Relaxed structures: ZrTiTe4

In ZrTiTe4, one Zr atom in 4 was replaced by Na, Mo or Ag. All runs used one cell of 24 atoms, in which the atoms and the lattice relaxed.

ZrTiTe4 (P2/m), relaxed in rVV10 (our DFT code):
{"group": "P2/m", "cell": {"a": 6.667, "b": 3.928, "c": 6.805, "beta": 90.06}, "sites": [["Te", "2m", 0.2592, 0, 0.6566], ["Te", "2n", 0.269, 0.5, 0.1768], ["Ti", "1f", 0, 0.5, 0.5], ["Zr", "1a", 0, 0, 0]]}

ZrTiTe4 (P2/m), relaxed in r2SCAN+rVV10 (VASP):
{"group": "P2/m", "cell": {"a": 6.653, "b": 3.897, "c": 6.76, "beta": 90.0}, "sites": [["Te", "2m", 0.2556, 0, 0.3437], ["Te", "2n", 0.265, 0.5, 0.823], ["Ti", "1f", 0, 0.5, 0.5], ["Zr", "1a", 0, 0, 0]]}

Na substituting for Zr in ZrTiTe4 (P2/m), 1 in 4, relaxed in rVV10 (our DFT code):
{"group": "C2/m", "cell": {"a": 13.141, "b": 15.756, "c": 9.485, "beta": 133.13}, "sites": [["Na", "2a", 0, 0, 0], ["Te", "4i", 0.041, 0.5, 0.3439], ["Te", "4i", 0.0531, 0, 0.3684], ["Te", "8j", 0.0419, 0.2476, 0.3436], ["Te", "8j", 0.2201, 0.3754, 0.1704], ["Te", "8j", 0.2311, 0.1308, 0.1901], ["Ti", "8j", 0.2486, 0.124, 0.4956], ["Zr", "2b", 0, 0.5, 0], ["Zr", "4g", 0, 0.2482, 0]]}

Na substituting for Zr in ZrTiTe4 (P2/m), 1 in 4, relaxed in r2SCAN+rVV10 (VASP):
{"group": "C2/m", "cell": {"a": 13.092, "b": 15.596, "c": 9.42, "beta": 133.31}, "sites": [["Na", "2a", 0, 0, 0], ["Te", "4i", 0.042, 0.5, 0.3439], ["Te", "4i", 0.0548, 0, 0.3686], ["Te", "8j", 0.0432, 0.2476, 0.3439], ["Te", "8j", 0.2192, 0.3754, 0.1714], ["Te", "8j", 0.2298, 0.1309, 0.1903], ["Ti", "8j", 0.2492, 0.1241, 0.4965], ["Zr", "2b", 0, 0.5, 0], ["Zr", "4g", 0, 0.248, 0]]}

Mo substituting for Zr in ZrTiTe4 (P2/m), 1 in 4, spin-polarized, relaxed in rVV10 (our DFT code):
{"group": "C2/m", "cell": {"a": 13.377, "b": 15.53, "c": 9.488, "beta": 134.78}, "sites": [["Mo", "2a", 0, 0, 0], ["Te", "4i", 0.1972, 0, 0.654], ["Te", "4i", 0.2047, 0.5, 0.6687], ["Te", "8j", 0.0453, 0.3745, 0.8226], ["Te", "8j", 0.048, 0.1209, 0.8282], ["Te", "8j", 0.1981, 0.2499, 0.6561], ["Ti", "8j", 0.2452, 0.1231, 0.4895], ["Zr", "2b", 0, 0.5, 0], ["Zr", "4g", 0, 0.2472, 0]]}

Mo substituting for Zr in ZrTiTe4 (P2/m), 1 in 4, spin-polarized, relaxed in r2SCAN+rVV10 (VASP):
{"group": "C2/m", "cell": {"a": 13.355, "b": 15.436, "c": 9.452, "beta": 134.92}, "sites": [["Mo", "2a", 0, 0, 0], ["Te", "4i", 0.0394, 0, 0.3334], ["Te", "4i", 0.0449, 0.5, 0.346], ["Te", "8j", 0.0439, 0.2497, 0.3441], ["Te", "8j", 0.2183, 0.1209, 0.1732], ["Te", "8j", 0.2203, 0.3744, 0.1766], ["Ti", "8j", 0.2456, 0.1235, 0.492], ["Zr", "2b", 0, 0.5, 0], ["Zr", "4g", 0, 0.2468, 0]]}

Ag substituting for Zr in ZrTiTe4 (P2/m), 1 in 4, relaxed in rVV10 (our DFT code):
{"group": "C2/m", "cell": {"a": 13.18, "b": 15.611, "c": 9.476, "beta": 133.33}, "sites": [["Ag", "2a", 0, 0, 0], ["Te", "4i", 0.0422, 0.5, 0.3436], ["Te", "4i", 0.0476, 0, 0.3606], ["Te", "8j", 0.0411, 0.249, 0.3443], ["Te", "8j", 0.2202, 0.374, 0.1688], ["Te", "8j", 0.2257, 0.124, 0.1864], ["Ti", "8j", 0.2491, 0.1245, 0.5033], ["Zr", "2b", 0, 0.5, 0], ["Zr", "4g", 0, 0.2456, 0]]}

Ag substituting for Zr in ZrTiTe4 (P2/m), 1 in 4, relaxed in r2SCAN+rVV10 (VASP):
{"group": "C2/m", "cell": {"a": 13.222, "b": 15.399, "c": 9.45, "beta": 133.77}, "sites": [["Ag", "2a", 0, 0, 0], ["Te", "4i", 0.0441, 0.5, 0.3431], ["Te", "4i", 0.0492, 0, 0.3611], ["Te", "8j", 0.0432, 0.2496, 0.3448], ["Te", "8j", 0.2185, 0.3734, 0.169], ["Te", "8j", 0.223, 0.1221, 0.1862], ["Ti", "8j", 0.2487, 0.1242, 0.505], ["Zr", "2b", 0, 0.5, 0], ["Zr", "4g", 0, 0.2437, 0]]}
